Relaxed structures: In2GeSiO7

One point defect at a time was put into In2GeSiO7: O vacancy (site 4 of 5); In interstitial. The perfect cell has 33 atoms. Its lattice was held, and the atoms relaxed.

A neutral O vacancy (site 4 of 5) in In2GeSiO7 (Cm), 33-atom cell, relaxed in PBEsol (VASP):
32
Lattice="-5.5761 0 -4.7609 -4.3239 -4.3852 4.728 -4.3239 4.3852 4.728" pbc="T T T"
Ge -4.506 0 -2.795
O -6.19 0 -2.475
Si -7.709 0 -1.922
O -3.655 0 -1.268
O -7.909 -1.37 -1.018
O -7.909 1.37 -1.018
In -6.562 -2.746 0.037
In -9.87 -1.701 -0.027
In -9.87 1.701 -0.027
In -6.562 2.746 0.037
O -8.496 -2.915 1.039
O -5.183 -1.473 0.972
O -5.183 1.473 0.972
O -8.496 2.915 1.039
O -9.61 0 1.399
O -3.028 0 1.44
Ge -5.421 0 1.905
O -7.146 0 2.207
Si -8.663 0 2.751
O -11.51 0 3.526
O -4.765 0 3.528
O -5.625 -3.028 3.637
O -5.625 3.028 3.637
O -8.933 -1.35 3.667
O -8.933 1.35 3.667
In -7.582 -2.684 4.705
In -7.582 2.684 4.705
O -6.219 -1.494 5.749
O -6.219 1.494 5.749
Ge -6.54 0 6.636
O -8.302 0 6.727
Si -9.805 0 7.383

A neutral In interstitial in In2GeSiO7 (Cm), 33-atom cell, relaxed in PBEsol (VASP):
34
Lattice="-5.5761 0 -4.7609 -4.3239 -4.3852 4.728 -4.3239 4.3852 4.728" pbc="T T T"
Ge -4.413 0.072 -2.737
O -6.232 -0.137 -2.479
Si -7.734 0.071 -1.899
O -7.89 1.472 -1.067
O -8.209 -1.185 -0.986
O -3.955 -0.044 -1.037
In -6.582 2.781 0.038
In -6.787 -2.409 0.386
O -8.751 -2.805 1.124
O -5.312 1.459 1.071
O -8.661 2.844 1.192
O -4.835 -1.753 1.266
O -9.476 0.09 1.506
O -3.129 0.116 1.526
O -6.997 -0.742 1.821
Ge -5.236 -0.13 1.87
Si -8.318 -0.248 2.646
In -10.037 1.958 2.768
O -7.959 1.128 3.415
O -5.126 0.078 3.617
O -5.732 -2.97 3.741
O -8.924 -1.37 3.686
O -11.816 -0.055 3.68
O -5.631 3.154 3.768
In -4.263 1.746 4.52
In -7.68 -2.67 4.793
In -4.474 -1.579 4.787
In -7.463 2.636 4.787
O -6.312 -1.464 5.857
O -6.113 1.494 5.992
O -10.965 0.071 6.312
O -8.463 0.013 6.661
Ge -6.716 -0.025 6.775
Si -9.827 0.097 7.536
